Relaxed structures: Nb6AlSb

In Nb6AlSb, every Sb atom was replaced by As or Bi. Each began in the structure of Nb6AlSb, and the atoms and the lattice relaxed within its symmetry.

Nb6AlSb (Pm-3), relaxed in LAK (VASP):
{"group": "Pm-3", "cell": {"a": 5.335}, "sites": [["Al", "1b", 0.5, 0.5, 0.5], ["Nb", "6f", 0, 0.5, 0.2535], ["Sb", "1a", 0, 0, 0]]}

Nb6AlAs (Pm-3), relaxed in LAK (VASP):
{"group": "Pm-3", "cell": {"a": 5.252}, "sites": [["Al", "1b", 0.5, 0.5, 0.5], ["As", "1a", 0, 0, 0], ["Nb", "6f", 0, 0.5, 0.2492]]}

Nb6AlAs (Pm-3), held on the lattice of Nb6AlSb, relaxed in PBEsol (VASP):
{"group": "Pm-3", "cell": {"a": 5.191}, "sites": [["Al", "1b", 0.5, 0.5, 0.5], ["As", "1a", 0, 0, 0], ["Nb", "6f", 0, 0.5, 0.2483]]}
